Hg4MnB2O6 (Pnnm)

The starting structure is that of Li4CaB2O6 (Pnnm), with Ca replaced by Mn, and Li replaced by Hg.

Method
VASP relaxed the atoms and the lattice in PBE+U, with PBE PAW potentials (B, O, Mn_pv, Hg), a 520 eV cutoff, Gaussian smearing of 0.05 eV, U = 3.9 eV on Mn d and 2×2×7 k-points along the computed cell's own vectors. r2SCAN was run once at that geometry, with no U, from the same starting spins. The spins are collinear and spin–orbit coupling is left out, so no moment has an orbital part. An atom's moment is the part within a sphere round it, so the atoms' moments needn't add up to the cell's. In a test, such moments on V to Ni lay typically 0.2 to 0.4 μB from measured ordered moments. In a test, a search of spin orders like the one below ended with antiparallel spins for three in four known antiferromagnets, and with parallel ones for seven in eight ferromagnets.

Computing times, on virtual CPUs of a shared server
Method | k-points | Work | Runs | Total CPU time
PBE+U (VASP) | 2×2×7 | 1 cell of 26 atoms, relaxed | 8 | 4.9 h
r2SCAN (VASP) | 2×2×7 | 1 cell of 26 atoms, fixed geometry | 1 | 1.9 h
A total includes any relaxation, mostly from another method's geometry, and further runs for band edges, spin states, other properties or references, whose cells and meshes can differ.

A machine-learned potential finds that the relaxed structure, once disturbed, distorts and gains about 58 meV per atom or more. The atoms moved far, or the cell changed much in shape, as it relaxed. So its bonds may not be those of the starting structure. In a metal, r2SCAN tends to overstate moments. The PBE+U formation energy is against the pure elements, each relaxed by the same method but with no U on Mn. It includes the fitted corrections of Wang et al. (2021) that the Materials Project uses: −0.687 eV for each O and −1.668 eV for each Mn. In a test on known compounds, such values lay typically 0.05 eV per atom from measured enthalpies, and over 0.18 in one case of ten. It doesn't show whether the crystal is stable against other compounds.

Structure
The crystal is orthorhombic (Pnnm). Its 26-atom cell in POSCAR format:
Hg4MnB2O6
1.0
11.6976 0 0
0 10.9373 0
0 0 3.2853
B O Mn Hg
4 12 2 8
Direct
0.7802 0.0763 0.5
0.2198 0.9237 0.5
0.7198 0.5763 0
0.2802 0.4237 0
0.765 0.2051 0.5
0.235 0.7949 0.5
0.735 0.7051 0
0.265 0.2949 0
0.6785 0.0128 0.5
0.3215 0.9872 0.5
0.8215 0.5128 0
0.1785 0.4872 0
0.3876 0.4763 0
0.6124 0.5237 0
0.1124 0.9763 0.5
0.8876 0.0237 0.5
0.5 0.5 0.5
0 0 0
0.5733 0.1632 0
0.4267 0.8368 0
0.9267 0.6632 0.5
0.0733 0.3368 0.5
0.6252 0.8126 0.5
0.3748 0.1874 0.5
0.8748 0.3126 0
0.1252 0.6874 0

Spin moments in μB, in the same order of atoms:
PBE+U: 0.01 0.01 0.01 0.01 0.00 0.00 0.00 0.00 0.00 0.00 0.00 0.00 0.04 0.04 0.04 0.04 4.62 4.62 0.00 0.00 0.00 0.00 0.00 0.00 0.00 0.00
r2SCAN: 0.01 0.01 0.01 0.01 0.00 0.00 0.00 0.00 0.00 0.00 0.00 0.00 0.06 0.06 0.06 0.06 4.51 4.51 0.01 0.01 0.01 0.01 0.00 0.00 0.00 0.00

Results
Property | Method and value
Net spin moment of the 26-atom cell | PBE+U gives 9.95 μB, r2SCAN gives 9.93 μB
Formation energy | PBE+U gives −1.476 eV/atom
Volume | PBE+U gives 16.17 Å³ per atom

In PBE+U the state given has parallel spins, and no gap or one of under 0.1 eV. Its spins started with sizes of 5 μB on Mn. The crystal was first relaxed from a start with parallel spins, and one other pattern of signs was then tried at that geometry. The first state is the one given. The other had antiparallel spins that cancel, and lay within 1 meV per atom of Mn of it, above or below. So small a difference leaves the true order open. The relaxation kept the symmetry of the atoms and their starting spins. Any distortions of under 0.02 Å were then averaged out.